Relaxed structures: Cu2PbGeS4

Biaxial strain was applied to Cu2PbGeS4 in the (001) plane. Positive strain is tensile. Indices refer to the conventional cell of the ordered crystal (I-4). The atoms and the rest of the lattice relaxed, so that the only stress is the imposed one.

Cu2PbGeS4 (I-4), relaxed in PBEsol:
{"group": "I-4", "cell": {"a": 5.48, "c": 11.295}, "sites": [["Cu", "2a", 0, 0, 0], ["Cu", "2c", 0, 0.5, 0.25], ["Ge", "2b", 0, 0, 0.5], ["Pb", "2d", 0, 0.5, 0.75], ["S", "8g", 0.2052, 0.7134, 0.3934]]}

Cu2PbGeS4 (I-4), -2.4% biaxial strain in the (001) plane, relaxed in r2SCAN:
{"group": "I-4", "cell": {"a": 5.401, "c": 11.732}, "sites": [["Cu", "2a", 0, 0, 0], ["Cu", "2c", 0, 0.5, 0.25], ["Ge", "2b", 0, 0, 0.5], ["Pb", "2d", 0, 0.5, 0.75], ["S", "8g", 0.2047, 0.7182, 0.394]]}

Cu2PbGeS4 (I-4), -2.4% biaxial strain in the (001) plane, relaxed in PBEsol:
{"group": "I-4", "cell": {"a": 5.348, "c": 11.664}, "sites": [["Cu", "2a", 0, 0, 0], ["Cu", "2c", 0, 0.5, 0.25], ["Ge", "2b", 0, 0, 0.5], ["Pb", "2d", 0, 0.5, 0.75], ["S", "8g", 0.2066, 0.7128, 0.3933]]}

Cu2PbGeS4 (I-4), -1.2% biaxial strain in the (001) plane, relaxed in r2SCAN:
{"group": "I-4", "cell": {"a": 5.467, "c": 11.549}, "sites": [["Cu", "2a", 0, 0, 0], ["Cu", "2c", 0, 0.5, 0.25], ["Ge", "2b", 0, 0, 0.5], ["Pb", "2d", 0, 0.5, 0.75], ["S", "8g", 0.2037, 0.7186, 0.394]]}

Cu2PbGeS4 (I-4), -1.2% biaxial strain in the (001) plane, relaxed in PBEsol:
{"group": "I-4", "cell": {"a": 5.414, "c": 11.482}, "sites": [["Cu", "2a", 0, 0, 0], ["Cu", "2c", 0, 0.5, 0.25], ["Ge", "2b", 0, 0, 0.5], ["Pb", "2d", 0, 0.5, 0.75], ["S", "8g", 0.2058, 0.7131, 0.3934]]}

Cu2PbGeS4 (I-4), +1.2% biaxial strain in the (001) plane, relaxed in r2SCAN:
{"group": "I-4", "cell": {"a": 5.6, "c": 11.171}, "sites": [["Cu", "2a", 0, 0, 0], ["Cu", "2c", 0, 0.5, 0.25], ["Ge", "2b", 0, 0, 0.5], ["Pb", "2d", 0, 0.5, 0.75], ["S", "8g", 0.2019, 0.7193, 0.3939]]}

Cu2PbGeS4 (I-4), +1.2% biaxial strain in the (001) plane, relaxed in PBEsol:
{"group": "I-4", "cell": {"a": 5.545, "c": 11.101}, "sites": [["Cu", "2a", 0, 0, 0], ["Cu", "2c", 0, 0.5, 0.25], ["Ge", "2b", 0, 0, 0.5], ["Pb", "2d", 0, 0.5, 0.75], ["S", "8g", 0.2046, 0.7137, 0.3935]]}

Cu2PbGeS4 (I-4), +2.4% biaxial strain in the (001) plane, relaxed in r2SCAN:
{"group": "I-4", "cell": {"a": 5.667, "c": 10.973}, "sites": [["Cu", "2a", 0, 0, 0], ["Cu", "2c", 0, 0.5, 0.25], ["Ge", "2b", 0, 0, 0.5], ["Pb", "2d", 0, 0.5, 0.75], ["S", "8g", 0.2011, 0.7198, 0.394]]}

Cu2PbGeS4 (I-4), +2.4% biaxial strain in the (001) plane, relaxed in PBEsol:
{"group": "I-4", "cell": {"a": 5.611, "c": 10.9}, "sites": [["Cu", "2a", 0, 0, 0], ["Cu", "2c", 0, 0.5, 0.25], ["Ge", "2b", 0, 0, 0.5], ["Pb", "2d", 0, 0.5, 0.75], ["S", "8g", 0.2041, 0.714, 0.3936]]}

Cu2PbGeS4 (I-4), +2.4% biaxial strain in the (001) plane, other dimensions held, relaxed in r2SCAN:
{"group": "I-4", "cell": {"a": 5.667, "c": 11.365}, "sites": [["Cu", "2a", 0, 0, 0], ["Cu", "2c", 0, 0.5, 0.25], ["Ge", "2b", 0, 0, 0.5], ["Pb", "2d", 0, 0.5, 0.75], ["S", "8g", 0.2011, 0.7218, 0.3938]]}

Cu2PbGeS4 (I-4), +2.4% biaxial strain in the (001) plane, other dimensions held, relaxed in PBEsol:
{"group": "I-4", "cell": {"a": 5.611, "c": 11.295}, "sites": [["Cu", "2a", 0, 0, 0], ["Cu", "2c", 0, 0.5, 0.25], ["Ge", "2b", 0, 0, 0.5], ["Pb", "2d", 0, 0.5, 0.75], ["S", "8g", 0.2041, 0.7156, 0.3933]]}
